Relaxed structures: Ni3Cu7

Films of Ni3Cu7 were cut with (100) or (110) faces. Each has the bulk's composition, and bare surfaces. Indices refer to the conventional cell of the ordered crystal (C2/m). On the cubic axes of the simpler crystal in which Ni and Cu aren't told apart, (100) is of the type {110} and (110) is of the type {511}. The in-plane lattice was held at the bulk's, and all atoms relaxed.

Ni3Cu7 (C2/m), relaxed in r2SCAN+rVV10:
{"group": "C2/m", "cell": {"a": 12.681, "b": 3.542, "c": 4.979, "beta": 101.86}, "sites": [["Cu", "2c", 0, 0, 0.5], ["Cu", "4i", 0.1, 0.5, 0.8003], ["Cu", "4i", 0.1007, 0.5, 0.301], ["Cu", "4i", 0.1998, 0, 0.1006], ["Ni", "2a", 0, 0, 0], ["Ni", "4i", 0.2008, 0, 0.5985]]}

The (100) surface of Ni3Cu7 (C2/m), 12.4 Å film, relaxed in r2SCAN:
20
Lattice="4.9984 0 0 0 3.5564 0 0 0 24.2049" pbc="T T F"
Ni 1.193 1.778 6.616
Cu 3.693 1.778 6.567
Cu 2.442 0 7.703
Cu 4.94 0 7.704
Cu 1.189 1.778 9.004
Ni 3.691 1.778 8.989
Cu 2.437 0 10.234
Cu 4.933 0 10.245
Ni 1.163 1.778 11.485
Cu 3.677 1.778 11.473
Cu 2.412 0 12.732
Ni 4.926 0 12.72
Cu 1.156 1.778 13.96
Cu 3.652 1.778 13.971
Ni 2.398 0 15.215
Cu 4.9 0 15.2
Cu 1.149 1.778 16.5
Cu 3.647 1.778 16.502
Cu 2.396 0 17.638
Ni 4.896 0 17.589

The (100) surface of Ni3Cu7 (C2/m), 12.4 Å film, relaxed in PBEsol:
20
Lattice="4.9848 0 0 0 3.5422 0 0 0 24.2049" pbc="T T F"
Ni 1.19 1.771 6.626
Cu 3.683 1.771 6.58
Cu 2.435 0 7.716
Cu 4.927 0 7.717
Cu 1.186 1.771 9.012
Ni 3.68 1.771 8.998
Cu 2.43 0 10.238
Cu 4.92 0 10.249
Ni 1.161 1.771 11.487
Cu 3.667 1.771 11.476
Cu 2.405 0 12.729
Ni 4.912 0 12.718
Cu 1.153 1.771 13.956
Cu 3.643 1.771 13.967
Ni 2.392 0 15.206
Cu 4.887 0 15.193
Cu 1.146 1.771 16.488
Cu 3.637 1.771 16.489
Cu 2.39 0 17.625
Ni 4.883 0 17.579

The (100) surface of Ni3Cu7 (C2/m), 12.4 Å film, relaxed in r2SCAN+rVV10:
20
Lattice="4.9785 0 0 0 3.5417 0 0 0 24.2049" pbc="T T F"
Ni 1.189 1.771 6.626
Cu 3.679 1.771 6.579
Cu 2.432 0 7.72
Cu 4.921 0 7.721
Cu 1.185 1.771 9.014
Ni 3.676 1.771 9
Cu 2.427 0 10.24
Cu 4.914 0 10.251
Ni 1.159 1.771 11.487
Cu 3.662 1.771 11.476
Cu 2.403 0 12.729
Ni 4.906 0 12.718
Cu 1.151 1.771 13.953
Cu 3.638 1.771 13.965
Ni 2.389 0 15.204
Cu 4.88 0 15.191
Cu 1.144 1.771 16.484
Cu 3.633 1.771 16.485
Cu 2.386 0 17.625
Ni 4.876 0 17.578

The (110) surface of Ni3Cu7 (C2/m), 10.2 Å film, relaxed in r2SCAN:
30
Lattice="4.9984 -0.0032 0 -1.3066 6.4792 0 0 0 22.5385" pbc="T T F"
Cu 1.242 0.709 6.601
Cu 3.741 0.724 6.6
Ni 1.219 3.066 7.245
Cu 3.714 3.131 7.195
Cu 1.189 5.452 7.775
Ni 3.686 5.488 7.829
Ni 2.472 1.442 8.545
Cu -0.022 1.436 8.566
Cu -0.049 3.839 9.217
Cu 2.454 3.821 9.216
Cu -0.064 6.222 9.88
Cu 2.427 6.209 9.885
Ni 1.233 2.131 10.605
Cu 3.711 2.14 10.603
Cu 1.194 4.531 11.269
Ni 3.693 4.529 11.269
Cu -0.017 0.442 11.936
Ni 2.462 0.451 11.933
Cu 2.451 2.839 12.658
Cu -0.039 2.852 12.653
Cu -0.067 5.24 13.322
Cu 2.437 5.222 13.321
Ni 1.222 1.14 13.993
Cu 3.716 1.146 13.972
Ni 3.7 3.57 14.71
Cu 1.199 3.609 14.763
Cu 3.672 5.927 15.343
Ni 1.169 5.995 15.293
Cu -0.047 1.858 15.938
Cu 2.452 1.873 15.938

The (110) surface of Ni3Cu7 (C2/m), 10.2 Å film, relaxed in PBEsol:
30
Lattice="4.9848 0 0 -1.299 6.4612 0 0 0 22.5385" pbc="T T F"
Cu 1.238 0.708 6.615
Cu 3.731 0.721 6.614
Cu 3.704 3.12 7.209
Ni 1.216 3.057 7.26
Cu 1.189 5.437 7.788
Ni 3.679 5.472 7.839
Cu -0.022 1.429 8.576
Ni 2.465 1.438 8.557
Cu -0.047 3.826 9.225
Cu 2.45 3.812 9.224
Cu -0.06 6.203 9.886
Cu 2.424 6.193 9.891
Ni 1.23 2.126 10.606
Cu 3.702 2.136 10.605
Cu 1.193 4.519 11.269
Ni 3.686 4.519 11.269
Cu -0.016 0.442 11.934
Ni 2.456 0.451 11.932
Cu -0.037 2.846 12.648
Cu 2.447 2.835 12.653
Cu -0.063 5.227 13.315
Cu 2.434 5.212 13.314
Ni 1.22 1.14 13.982
Cu 3.708 1.149 13.963
Ni 3.692 3.566 14.7
Cu 1.198 3.601 14.75
Cu 3.667 5.918 15.33
Ni 1.171 5.981 15.279
Cu -0.045 1.856 15.924
Cu 2.448 1.87 15.924

The (110) surface of Ni3Cu7 (C2/m), 10.2 Å film, relaxed in r2SCAN+rVV10:
30
Lattice="4.9785 -0.0022 0 -1.3002 6.4537 0 0 0 22.5385" pbc="T T F"
Cu 1.237 0.709 6.608
Cu 3.727 0.723 6.608
Cu 3.7 3.122 7.203
Ni 1.214 3.058 7.252
Cu 1.186 5.434 7.788
Ni 3.672 5.469 7.838
Cu -0.022 1.431 8.573
Ni 2.462 1.438 8.553
Cu -0.048 3.823 9.224
Cu 2.445 3.807 9.223
Cu -0.062 6.198 9.885
Cu 2.418 6.186 9.89
Ni 1.228 2.124 10.606
Cu 3.697 2.132 10.605
Cu 1.19 4.513 11.269
Ni 3.679 4.512 11.269
Cu -0.017 0.441 11.934
Ni 2.453 0.449 11.932
Cu -0.038 2.84 12.648
Cu 2.442 2.828 12.653
Cu -0.065 5.219 13.316
Cu 2.428 5.203 13.315
Ni 1.218 1.135 13.986
Cu 3.702 1.142 13.965
Ni 3.686 3.555 14.7
Cu 1.194 3.593 14.751
Cu 3.659 5.902 15.336
Ni 1.166 5.968 15.287
Cu -0.047 1.849 15.931
Cu 2.443 1.864 15.93
